Relaxed structures: C6H18BGaO

Hydrostatic pressure was applied to C6H18BGaO. The atoms and the lattice relaxed at each pressure.

C6H18BGaO (P21/c), relaxed in HSE06+D3 (VASP):
{"group": "P2_1/c", "cell": {"a": 11.118, "b": 7.607, "c": 12.216, "beta": 116.32}, "sites": [["B", "4e", 0.1571, 0.7393, 0.089], ["C", "4e", 0.1073, 0.2433, 0.2688], ["C", "4e", 0.1642, 0.1208, 0.8706], ["C", "4e", 0.2078, 0.0942, 0.317], ["C", "4e", 0.2188, 0.2336, 0.9839], ["C", "4e", 0.4025, 0.748, 0.4752], ["C", "4e", 0.4279, 0.0199, 0.7205], ["Ga", "4e", 0.3345, 0.6135, 0.0697], ["H", "4e", 0.009, 0.1996, 0.2574], ["H", "4e", 0.0786, 0.6494, 0.529], ["H", "4e", 0.0895, 0.029, 0.8711], ["H", "4e", 0.0966, 0.2075, 0.6812], ["H", "4e", 0.1331, 0.6631, 0.1635], ["H", "4e", 0.1404, 0.2309, 0.5107], ["H", "4e", 0.1519, 0.6266, 0.0115], ["H", "4e", 0.1633, 0.5358, 0.7901], ["H", "4e", 0.2444, 0.0458, 0.8642], ["H", "4e", 0.2689, 0.6913, 0.6398], ["H", "4e", 0.2898, 0.1069, 0.2913], ["H", "4e", 0.3036, 0.1755, 0.0612], ["H", "4e", 0.3283, 0.7335, 0.3803], ["H", "4e", 0.3592, 0.1064, 0.7366], ["H", "4e", 0.4317, 0.6176, 0.5152], ["H", "4e", 0.4714, 0.5701, 0.2978], ["H", "4e", 0.4913, 0.6883, 0.9771], ["H", "4e", 0.4919, 0.5992, 0.7824], ["O", "4e", 0.2655, 0.1078, 0.4491]]}

C6H18BGaO (P21/c), relaxed in rVV10 (our DFT code):
{"group": "P2_1/c", "cell": {"a": 11.043, "b": 7.6, "c": 12.121, "beta": 116.35}, "sites": [["B", "4e", 0.1539, 0.7399, 0.0892], ["C", "4e", 0.1056, 0.2481, 0.2648], ["C", "4e", 0.1624, 0.1148, 0.8686], ["C", "4e", 0.2083, 0.0983, 0.3125], ["C", "4e", 0.2197, 0.2278, 0.984], ["C", "4e", 0.4029, 0.7462, 0.4718], ["C", "4e", 0.4316, 0.0226, 0.7252], ["Ga", "4e", 0.3375, 0.613, 0.071], ["H", "4e", 0.0062, 0.2028, 0.253], ["H", "4e", 0.0738, 0.6507, 0.5257], ["H", "4e", 0.0855, 0.0243, 0.8691], ["H", "4e", 0.0946, 0.2006, 0.6762], ["H", "4e", 0.1288, 0.6656, 0.165], ["H", "4e", 0.141, 0.2328, 0.5113], ["H", "4e", 0.1511, 0.6232, 0.0135], ["H", "4e", 0.164, 0.5333, 0.7865], ["H", "4e", 0.2426, 0.0373, 0.8618], ["H", "4e", 0.2663, 0.6887, 0.641], ["H", "4e", 0.2907, 0.112, 0.2855], ["H", "4e", 0.3055, 0.1686, 0.0624], ["H", "4e", 0.3251, 0.7321, 0.3766], ["H", "4e", 0.3614, 0.111, 0.7397], ["H", "4e", 0.4332, 0.6152, 0.5128], ["H", "4e", 0.4741, 0.5681, 0.3037], ["H", "4e", 0.4861, 0.6009, 0.7773], ["H", "4e", 0.4918, 0.689, 0.9719], ["O", "4e", 0.2704, 0.1128, 0.4485]]}

C6H18BGaO (P21/c), at 0.5 GPa, relaxed in HSE06+D3 (VASP):
{"group": "P2_1/c", "cell": {"a": 10.958, "b": 7.494, "c": 12.039, "beta": 116.41}, "sites": [["B", "4e", 0.1557, 0.7416, 0.0896], ["C", "4e", 0.1055, 0.2497, 0.266], ["C", "4e", 0.1637, 0.1138, 0.8701], ["C", "4e", 0.2063, 0.0971, 0.3143], ["C", "4e", 0.2189, 0.2293, 0.9846], ["C", "4e", 0.4042, 0.7472, 0.4735], ["C", "4e", 0.4299, 0.0204, 0.723], ["Ga", "4e", 0.335, 0.6145, 0.0699], ["H", "4e", 0.0052, 0.2061, 0.2534], ["H", "4e", 0.0757, 0.6452, 0.5295], ["H", "4e", 0.0882, 0.0207, 0.8712], ["H", "4e", 0.0955, 0.1991, 0.6777], ["H", "4e", 0.1323, 0.664, 0.1655], ["H", "4e", 0.1396, 0.2354, 0.5121], ["H", "4e", 0.1492, 0.6281, 0.01], ["H", "4e", 0.1602, 0.5341, 0.786], ["H", "4e", 0.2451, 0.0375, 0.8642], ["H", "4e", 0.269, 0.6875, 0.6405], ["H", "4e", 0.2898, 0.1093, 0.2885], ["H", "4e", 0.3057, 0.1715, 0.0631], ["H", "4e", 0.3297, 0.736, 0.3766], ["H", "4e", 0.3604, 0.1082, 0.7396], ["H", "4e", 0.4323, 0.6137, 0.5122], ["H", "4e", 0.4744, 0.5708, 0.3014], ["H", "4e", 0.4888, 0.6006, 0.7803], ["H", "4e", 0.4953, 0.6884, 0.9777], ["O", "4e", 0.2645, 0.1094, 0.4483]]}

C6H18BGaO (P21/c), at 0.5 GPa, relaxed in rVV10 (our DFT code):
{"group": "P2_1/c", "cell": {"a": 10.915, "b": 7.492, "c": 11.965, "beta": 116.47}, "sites": [["B", "4e", 0.153, 0.7419, 0.0901], ["C", "4e", 0.1034, 0.244, 0.7617], ["C", "4e", 0.1615, 0.1069, 0.8682], ["C", "4e", 0.2055, 0.1018, 0.3095], ["C", "4e", 0.2194, 0.2227, 0.9846], ["C", "4e", 0.4053, 0.7471, 0.4707], ["C", "4e", 0.4319, 0.0247, 0.7268], ["Ga", "4e", 0.3374, 0.6131, 0.0707], ["H", "4e", 0.0019, 0.2116, 0.2481], ["H", "4e", 0.0716, 0.6461, 0.5278], ["H", "4e", 0.0838, 0.0157, 0.8694], ["H", "4e", 0.0939, 0.1905, 0.6729], ["H", "4e", 0.1296, 0.6647, 0.1673], ["H", "4e", 0.1401, 0.2385, 0.5128], ["H", "4e", 0.1484, 0.6258, 0.0115], ["H", "4e", 0.159, 0.5307, 0.7824], ["H", "4e", 0.2426, 0.0278, 0.8618], ["H", "4e", 0.2667, 0.6853, 0.6417], ["H", "4e", 0.2892, 0.1138, 0.2824], ["H", "4e", 0.3073, 0.164, 0.0638], ["H", "4e", 0.3282, 0.7366, 0.3731], ["H", "4e", 0.3604, 0.1134, 0.7416], ["H", "4e", 0.4339, 0.6128, 0.5102], ["H", "4e", 0.4758, 0.5669, 0.3065], ["H", "4e", 0.4857, 0.6049, 0.7764], ["H", "4e", 0.497, 0.6877, 0.9744], ["O", "4e", 0.2682, 0.1147, 0.4473]]}

C6H18BGaO (P21/c), at 0.5 GPa, relaxed in r2SCAN+D3(BJ) (our DFT code):
{"group": "P2_1/c", "cell": {"a": 10.91, "b": 7.445, "c": 11.963, "beta": 116.56}, "sites": [["B", "4e", 0.1547, 0.7401, 0.0889], ["C", "4e", 0.1045, 0.2489, 0.7648], ["C", "4e", 0.1633, 0.1114, 0.8701], ["C", "4e", 0.2063, 0.0974, 0.3128], ["C", "4e", 0.2195, 0.2278, 0.9855], ["C", "4e", 0.4044, 0.7494, 0.4725], ["C", "4e", 0.4294, 0.0243, 0.7241], ["Ga", "4e", 0.3351, 0.6119, 0.0698], ["H", "4e", 0.004, 0.207, 0.2522], ["H", "4e", 0.0742, 0.6462, 0.5284], ["H", "4e", 0.0869, 0.0187, 0.8711], ["H", "4e", 0.0942, 0.1967, 0.6761], ["H", "4e", 0.132, 0.6619, 0.1657], ["H", "4e", 0.1399, 0.2346, 0.5128], ["H", "4e", 0.1488, 0.6254, 0.0094], ["H", "4e", 0.16, 0.535, 0.7852], ["H", "4e", 0.2448, 0.0342, 0.864], ["H", "4e", 0.2687, 0.6888, 0.6401], ["H", "4e", 0.2897, 0.1095, 0.2864], ["H", "4e", 0.3067, 0.1698, 0.0649], ["H", "4e", 0.329, 0.7384, 0.3749], ["H", "4e", 0.3592, 0.1129, 0.7398], ["H", "4e", 0.4328, 0.6147, 0.5109], ["H", "4e", 0.4735, 0.5671, 0.3033], ["H", "4e", 0.4886, 0.6054, 0.7782], ["H", "4e", 0.4958, 0.6857, 0.9765], ["O", "4e", 0.2673, 0.1105, 0.4487]]}

C6H18BGaO (P21/c), at 0.5 GPa, relaxed in r2SCAN+D3(BJ)-ATM (our DFT code):
{"group": "P2_1/c", "cell": {"a": 10.932, "b": 7.471, "c": 12.021, "beta": 116.5}, "sites": [["B", "4e", 0.1553, 0.7416, 0.0893], ["C", "4e", 0.1053, 0.2492, 0.2654], ["C", "4e", 0.1644, 0.1135, 0.87], ["C", "4e", 0.2067, 0.0958, 0.3136], ["C", "4e", 0.2193, 0.2292, 0.9849], ["C", "4e", 0.405, 0.7483, 0.4736], ["C", "4e", 0.4295, 0.0227, 0.7232], ["Ga", "4e", 0.335, 0.6131, 0.0698], ["H", "4e", 0.0049, 0.2058, 0.2532], ["H", "4e", 0.0752, 0.6444, 0.5299], ["H", "4e", 0.0887, 0.0197, 0.8706], ["H", "4e", 0.0951, 0.1994, 0.6769], ["H", "4e", 0.1324, 0.6628, 0.1654], ["H", "4e", 0.1395, 0.2347, 0.5119], ["H", "4e", 0.149, 0.6282, 0.0096], ["H", "4e", 0.1606, 0.5361, 0.7856], ["H", "4e", 0.2464, 0.0379, 0.8641], ["H", "4e", 0.2692, 0.688, 0.6402], ["H", "4e", 0.2904, 0.1081, 0.2879], ["H", "4e", 0.3066, 0.172, 0.0639], ["H", "4e", 0.3306, 0.7372, 0.3764], ["H", "4e", 0.3595, 0.1105, 0.7396], ["H", "4e", 0.4332, 0.6142, 0.512], ["H", "4e", 0.4743, 0.5685, 0.302], ["H", "4e", 0.4891, 0.6038, 0.7798], ["H", "4e", 0.4965, 0.6868, 0.9783], ["O", "4e", 0.2661, 0.1086, 0.4488]]}

C6H18BGaO (P21/c), at 0.5 GPa, relaxed in optB88-vdW (CP2K):
{"group": "P2_1/c", "cell": {"a": 10.976, "b": 7.522, "c": 12.056, "beta": 116.67}, "sites": [["B", "4e", 0.1527, 0.7442, 0.0891], ["C", "4e", 0.104, 0.245, 0.7628], ["C", "4e", 0.1634, 0.1086, 0.8689], ["C", "4e", 0.2053, 0.1008, 0.3096], ["C", "4e", 0.2192, 0.2242, 0.9844], ["C", "4e", 0.4049, 0.7472, 0.4711], ["C", "4e", 0.4301, 0.0231, 0.7247], ["Ga", "4e", 0.3358, 0.6137, 0.0692], ["H", "4e", 0.003, 0.2113, 0.2499], ["H", "4e", 0.0716, 0.6436, 0.5281], ["H", "4e", 0.087, 0.0156, 0.8697], ["H", "4e", 0.0938, 0.1915, 0.6743], ["H", "4e", 0.1297, 0.6653, 0.1649], ["H", "4e", 0.1394, 0.2371, 0.5111], ["H", "4e", 0.1476, 0.6301, 0.0097], ["H", "4e", 0.1586, 0.531, 0.7822], ["H", "4e", 0.2455, 0.0322, 0.863], ["H", "4e", 0.2659, 0.6841, 0.6408], ["H", "4e", 0.2892, 0.1131, 0.2836], ["H", "4e", 0.3072, 0.1669, 0.0639], ["H", "4e", 0.3292, 0.7379, 0.3733], ["H", "4e", 0.3592, 0.1113, 0.7401], ["H", "4e", 0.4326, 0.6125, 0.5097], ["H", "4e", 0.475, 0.5685, 0.3039], ["H", "4e", 0.4881, 0.6039, 0.7787], ["H", "4e", 0.4974, 0.6878, 0.9769], ["O", "4e", 0.2682, 0.1128, 0.4475]]}

C6H18BGaO (P21/c), at 1 GPa, relaxed in HSE06+D3 (VASP):
{"group": "P2_1/c", "cell": {"a": 10.848, "b": 7.396, "c": 11.896, "beta": 116.56}, "sites": [["B", "4e", 0.1549, 0.7435, 0.0902], ["C", "4e", 0.104, 0.2423, 0.7632], ["C", "4e", 0.1644, 0.1059, 0.8698], ["C", "4e", 0.2036, 0.1005, 0.3115], ["C", "4e", 0.2184, 0.2242, 0.9849], ["C", "4e", 0.4063, 0.7488, 0.473], ["C", "4e", 0.4309, 0.0237, 0.7249], ["Ga", "4e", 0.3348, 0.6136, 0.0702], ["H", "4e", 0.0018, 0.216, 0.2495], ["H", "4e", 0.0745, 0.6406, 0.5307], ["H", "4e", 0.0894, 0.0099, 0.8713], ["H", "4e", 0.0951, 0.1898, 0.6745], ["H", "4e", 0.1318, 0.6643, 0.167], ["H", "4e", 0.1376, 0.2413, 0.5121], ["H", "4e", 0.1472, 0.6294, 0.009], ["H", "4e", 0.1552, 0.5313, 0.782], ["H", "4e", 0.2479, 0.0306, 0.8646], ["H", "4e", 0.2698, 0.6854, 0.6418], ["H", "4e", 0.2883, 0.1107, 0.2858], ["H", "4e", 0.3068, 0.1679, 0.0652], ["H", "4e", 0.3329, 0.7431, 0.3739], ["H", "4e", 0.3608, 0.1121, 0.742], ["H", "4e", 0.4313, 0.6114, 0.5088], ["H", "4e", 0.4769, 0.5683, 0.3045], ["H", "4e", 0.4878, 0.6055, 0.7793], ["H", "4e", 0.4994, 0.1874, 0.5183], ["O", "4e", 0.2628, 0.1117, 0.4474]]}

C6H18BGaO (P21/c), at 1 GPa, relaxed in rVV10 (our DFT code):
{"group": "P2_1/c", "cell": {"a": 10.822, "b": 7.405, "c": 11.821, "beta": 116.55}, "sites": [["B", "4e", 0.1523, 0.7443, 0.0915], ["C", "4e", 0.1022, 0.235, 0.7596], ["C", "4e", 0.1621, 0.0988, 0.8688], ["C", "4e", 0.202, 0.1056, 0.3072], ["C", "4e", 0.2183, 0.2179, 0.9856], ["C", "4e", 0.4073, 0.75, 0.4705], ["C", "4e", 0.4322, 0.0286, 0.7287], ["Ga", "4e", 0.337, 0.6127, 0.0718], ["H", "4e", 0.0015, 0.7233, 0.2562], ["H", "4e", 0.0714, 0.64, 0.5304], ["H", "4e", 0.0849, 0.0051, 0.8705], ["H", "4e", 0.0949, 0.1794, 0.671], ["H", "4e", 0.1285, 0.6653, 0.169], ["H", "4e", 0.1377, 0.2451, 0.5138], ["H", "4e", 0.146, 0.6289, 0.0104], ["H", "4e", 0.1523, 0.5267, 0.7784], ["H", "4e", 0.245, 0.0203, 0.8635], ["H", "4e", 0.2677, 0.6841, 0.6442], ["H", "4e", 0.2869, 0.1146, 0.2804], ["H", "4e", 0.3081, 0.1614, 0.0664], ["H", "4e", 0.3323, 0.7477, 0.3704], ["H", "4e", 0.3601, 0.1178, 0.744], ["H", "4e", 0.4313, 0.6111, 0.5055], ["H", "4e", 0.4785, 0.5626, 0.31], ["H", "4e", 0.4861, 0.6106, 0.7765], ["H", "4e", 0.497, 0.1861, 0.5197], ["O", "4e", 0.2648, 0.1165, 0.4466]]}

C6H18BGaO (P21/c), at 1 GPa, relaxed in r2SCAN+D3(BJ) (our DFT code):
{"group": "P2_1/c", "cell": {"a": 10.801, "b": 7.351, "c": 11.819, "beta": 116.6}, "sites": [["B", "4e", 0.1538, 0.7425, 0.0902], ["C", "4e", 0.1034, 0.2401, 0.762], ["C", "4e", 0.164, 0.103, 0.8699], ["C", "4e", 0.2034, 0.101, 0.3101], ["C", "4e", 0.2189, 0.2221, 0.9859], ["C", "4e", 0.407, 0.7489, 0.9723], ["C", "4e", 0.4298, 0.0278, 0.726], ["Ga", "4e", 0.335, 0.6114, 0.0703], ["H", "4e", 0.0007, 0.2179, 0.2476], ["H", "4e", 0.0733, 0.6407, 0.5304], ["H", "4e", 0.0877, 0.0079, 0.8712], ["H", "4e", 0.0952, 0.186, 0.6733], ["H", "4e", 0.1309, 0.6626, 0.1675], ["H", "4e", 0.1379, 0.2417, 0.5131], ["H", "4e", 0.1466, 0.6278, 0.0087], ["H", "4e", 0.1543, 0.5316, 0.7812], ["H", "4e", 0.2474, 0.0263, 0.8646], ["H", "4e", 0.2693, 0.6866, 0.6419], ["H", "4e", 0.2881, 0.1104, 0.2838], ["H", "4e", 0.308, 0.1657, 0.0665], ["H", "4e", 0.3335, 0.747, 0.3724], ["H", "4e", 0.3588, 0.1168, 0.7424], ["H", "4e", 0.4315, 0.6124, 0.5072], ["H", "4e", 0.476, 0.5638, 0.3066], ["H", "4e", 0.4886, 0.6107, 0.778], ["H", "4e", 0.4977, 0.1851, 0.5182], ["O", "4e", 0.2645, 0.1128, 0.4478]]}

C6H18BGaO (P21/c), at 1 GPa, relaxed in optB88-vdW (CP2K):
{"group": "P2_1/c", "cell": {"a": 10.873, "b": 7.43, "c": 11.927, "beta": 116.72}, "sites": [["B", "4e", 0.1523, 0.7487, 0.09], ["C", "4e", 0.103, 0.2382, 0.7596], ["C", "4e", 0.1651, 0.1022, 0.8678], ["C", "4e", 0.2017, 0.1021, 0.3066], ["C", "4e", 0.2179, 0.2205, 0.9838], ["C", "4e", 0.4084, 0.7475, 0.4715], ["C", "4e", 0.4305, 0.025, 0.7251], ["Ga", "4e", 0.3352, 0.6157, 0.0692], ["H", "4e", 0.0001, 0.7212, 0.2545], ["H", "4e", 0.0716, 0.6355, 0.5306], ["H", "4e", 0.0899, 0.0051, 0.8687], ["H", "4e", 0.0948, 0.1839, 0.6709], ["H", "4e", 0.1293, 0.6676, 0.1662], ["H", "4e", 0.136, 0.2439, 0.5097], ["H", "4e", 0.1452, 0.6357, 0.008], ["H", "4e", 0.152, 0.5296, 0.7776], ["H", "4e", 0.2501, 0.0286, 0.863], ["H", "4e", 0.2674, 0.6805, 0.6423], ["H", "4e", 0.2874, 0.1115, 0.2814], ["H", "4e", 0.3075, 0.1655, 0.0649], ["H", "4e", 0.3356, 0.7458, 0.3712], ["H", "4e", 0.3589, 0.1129, 0.7415], ["H", "4e", 0.431, 0.6085, 0.506], ["H", "4e", 0.4784, 0.5664, 0.3056], ["H", "4e", 0.4889, 0.6081, 0.7805], ["H", "4e", 0.4949, 0.1893, 0.5161], ["O", "4e", 0.2637, 0.1122, 0.4458]]}

C6H18BGaO (P21/c), at 2 GPa, relaxed in HSE06+D3 (VASP):
{"group": "P2_1/c", "cell": {"a": 10.633, "b": 7.274, "c": 11.69, "beta": 116.73}, "sites": [["B", "4e", 0.1529, 0.7481, 0.0911], ["C", "4e", 0.1031, 0.2326, 0.7584], ["C", "4e", 0.1665, 0.0963, 0.868], ["C", "4e", 0.2008, 0.1038, 0.3075], ["C", "4e", 0.2182, 0.2174, 0.9847], ["C", "4e", 0.4096, 0.7486, 0.9723], ["C", "4e", 0.4316, 0.0277, 0.7271], ["Ga", "4e", 0.3343, 0.6134, 0.0705], ["H", "4e", 0.0027, 0.7293, 0.2578], ["H", "4e", 0.072, 0.6322, 0.5321], ["H", "4e", 0.0915, 0.5037, 0.3694], ["H", "4e", 0.097, 0.1784, 0.6694], ["H", "4e", 0.1298, 0.6678, 0.1694], ["H", "4e", 0.1349, 0.247, 0.0121], ["H", "4e", 0.1426, 0.633, 0.0076], ["H", "4e", 0.1485, 0.5282, 0.7754], ["H", "4e", 0.2535, 0.023, 0.8642], ["H", "4e", 0.2707, 0.6814, 0.6432], ["H", "4e", 0.289, 0.1109, 0.2838], ["H", "4e", 0.3104, 0.164, 0.0666], ["H", "4e", 0.3371, 0.7499, 0.8705], ["H", "4e", 0.3599, 0.1165, 0.7448], ["H", "4e", 0.4336, 0.6105, 0.5062], ["H", "4e", 0.4807, 0.5646, 0.3086], ["H", "4e", 0.487, 0.6122, 0.7788], ["H", "4e", 0.4927, 0.1831, 0.5144], ["O", "4e", 0.2579, 0.1125, 0.4456]]}

C6H18BGaO (P21/c), at 2 GPa, relaxed in rVV10 (our DFT code):
{"group": "P2_1/c", "cell": {"a": 10.637, "b": 7.294, "c": 11.637, "beta": 116.68}, "sites": [["B", "4e", 0.1507, 0.7492, 0.0923], ["C", "4e", 0.1015, 0.225, 0.7556], ["C", "4e", 0.164, 0.0895, 0.8681], ["C", "4e", 0.1988, 0.1092, 0.3037], ["C", "4e", 0.2183, 0.2115, 0.986], ["C", "4e", 0.411, 0.7472, 0.9703], ["C", "4e", 0.4321, 0.0322, 0.7306], ["Ga", "4e", 0.3362, 0.6129, 0.0721], ["H", "4e", 0.0056, 0.7369, 0.263], ["H", "4e", 0.0692, 0.6316, 0.5321], ["H", "4e", 0.0869, 0.5079, 0.3699], ["H", "4e", 0.0974, 0.1676, 0.6671], ["H", "4e", 0.1271, 0.669, 0.1712], ["H", "4e", 0.136, 0.2442, 0.015], ["H", "4e", 0.1417, 0.6333, 0.0087], ["H", "4e", 0.1455, 0.5229, 0.7722], ["H", "4e", 0.2499, 0.0121, 0.864], ["H", "4e", 0.2686, 0.6792, 0.6451], ["H", "4e", 0.2869, 0.1147, 0.2785], ["H", "4e", 0.3117, 0.1579, 0.0682], ["H", "4e", 0.3373, 0.7456, 0.8678], ["H", "4e", 0.3583, 0.1212, 0.7464], ["H", "4e", 0.4341, 0.6108, 0.5034], ["H", "4e", 0.4811, 0.5593, 0.3136], ["H", "4e", 0.4862, 0.617, 0.7758], ["H", "4e", 0.4903, 0.1816, 0.5152], ["O", "4e", 0.2599, 0.1173, 0.4452]]}

C6H18BGaO (P21/c), at 2 GPa, relaxed in r2SCAN+D3(BJ) (our DFT code):
{"group": "P2_1/c", "cell": {"a": 10.591, "b": 7.23, "c": 11.621, "beta": 116.67}, "sites": [["B", "4e", 0.1523, 0.7481, 0.0913], ["C", "4e", 0.1029, 0.2303, 0.7576], ["C", "4e", 0.1663, 0.0933, 0.8685], ["C", "4e", 0.2005, 0.1042, 0.3066], ["C", "4e", 0.2187, 0.2152, 0.9859], ["C", "4e", 0.411, 0.7469, 0.9723], ["C", "4e", 0.4298, 0.0312, 0.7278], ["Ga", "4e", 0.3342, 0.612, 0.0705], ["H", "4e", 0.0034, 0.7317, 0.2595], ["H", "4e", 0.0714, 0.6314, 0.5322], ["H", "4e", 0.0902, 0.5062, 0.3697], ["H", "4e", 0.0979, 0.1749, 0.6688], ["H", "4e", 0.1293, 0.6672, 0.1701], ["H", "4e", 0.1356, 0.2461, 0.0138], ["H", "4e", 0.1421, 0.6329, 0.007], ["H", "4e", 0.1476, 0.5284, 0.775], ["H", "4e", 0.253, 0.0184, 0.8644], ["H", "4e", 0.2706, 0.6816, 0.6434], ["H", "4e", 0.2889, 0.11, 0.2824], ["H", "4e", 0.3114, 0.1617, 0.068], ["H", "4e", 0.339, 0.7468, 0.8699], ["H", "4e", 0.3571, 0.1203, 0.7449], ["H", "4e", 0.4344, 0.611, 0.5053], ["H", "4e", 0.4789, 0.5606, 0.3102], ["H", "4e", 0.4887, 0.617, 0.7778], ["H", "4e", 0.4906, 0.1814, 0.5135], ["O", "4e", 0.2592, 0.1133, 0.4461]]}

C6H18BGaO (P21/c), at 2 GPa, relaxed in r2SCAN+D3(BJ)-ATM (our DFT code):
{"group": "P2_1/c", "cell": {"a": 10.599, "b": 7.252, "c": 11.664, "beta": 116.66}, "sites": [["B", "4e", 0.1524, 0.7489, 0.0912], ["C", "4e", 0.1037, 0.2325, 0.7578], ["C", "4e", 0.1673, 0.0954, 0.868], ["C", "4e", 0.2013, 0.1027, 0.3069], ["C", "4e", 0.2189, 0.2164, 0.9853], ["C", "4e", 0.411, 0.7476, 0.9725], ["C", "4e", 0.43, 0.03, 0.7271], ["Ga", "4e", 0.334, 0.6126, 0.0701], ["H", "4e", 0.0025, 0.7297, 0.2586], ["H", "4e", 0.0716, 0.6306, 0.5327], ["H", "4e", 0.0917, 0.5049, 0.3687], ["H", "4e", 0.0983, 0.178, 0.669], ["H", "4e", 0.1296, 0.6678, 0.1697], ["H", "4e", 0.1355, 0.2459, 0.0129], ["H", "4e", 0.1421, 0.6343, 0.007], ["H", "4e", 0.149, 0.5297, 0.7752], ["H", "4e", 0.2546, 0.022, 0.864], ["H", "4e", 0.2707, 0.6809, 0.6429], ["H", "4e", 0.2902, 0.1093, 0.2837], ["H", "4e", 0.3116, 0.1634, 0.0671], ["H", "4e", 0.3388, 0.749, 0.8705], ["H", "4e", 0.3577, 0.1189, 0.7445], ["H", "4e", 0.4351, 0.6112, 0.5064], ["H", "4e", 0.4791, 0.5621, 0.3089], ["H", "4e", 0.4884, 0.6154, 0.7784], ["H", "4e", 0.491, 0.1819, 0.514], ["O", "4e", 0.2587, 0.1116, 0.446]]}

C6H18BGaO (P21/c), at 2 GPa, relaxed in optB88-vdW (CP2K):
{"group": "P2_1/c", "cell": {"a": 10.692, "b": 7.321, "c": 11.714, "beta": 116.86}, "sites": [["B", "4e", 0.1506, 0.7496, 0.0905], ["C", "4e", 0.1023, 0.2271, 0.7563], ["C", "4e", 0.1659, 0.0915, 0.8679], ["C", "4e", 0.2006, 0.1086, 0.3037], ["C", "4e", 0.2191, 0.2126, 0.9855], ["C", "4e", 0.4104, 0.7483, 0.9695], ["C", "4e", 0.4319, 0.0283, 0.7286], ["Ga", "4e", 0.3356, 0.6136, 0.0697], ["H", "4e", 0.0036, 0.7338, 0.2603], ["H", "4e", 0.0685, 0.6328, 0.5304], ["H", "4e", 0.0898, 0.5071, 0.3692], ["H", "4e", 0.0962, 0.1703, 0.6674], ["H", "4e", 0.128, 0.6686, 0.1687], ["H", "4e", 0.1361, 0.2462, 0.0126], ["H", "4e", 0.142, 0.6343, 0.0072], ["H", "4e", 0.1485, 0.5239, 0.7727], ["H", "4e", 0.2525, 0.017, 0.8638], ["H", "4e", 0.2675, 0.678, 0.6426], ["H", "4e", 0.2888, 0.1161, 0.2796], ["H", "4e", 0.3118, 0.1589, 0.0677], ["H", "4e", 0.3362, 0.7495, 0.8673], ["H", "4e", 0.3592, 0.1174, 0.7452], ["H", "4e", 0.4354, 0.6108, 0.5042], ["H", "4e", 0.4806, 0.5643, 0.3106], ["H", "4e", 0.4861, 0.6124, 0.7771], ["H", "4e", 0.4921, 0.1812, 0.5171], ["O", "4e", 0.2621, 0.1165, 0.4453]]}
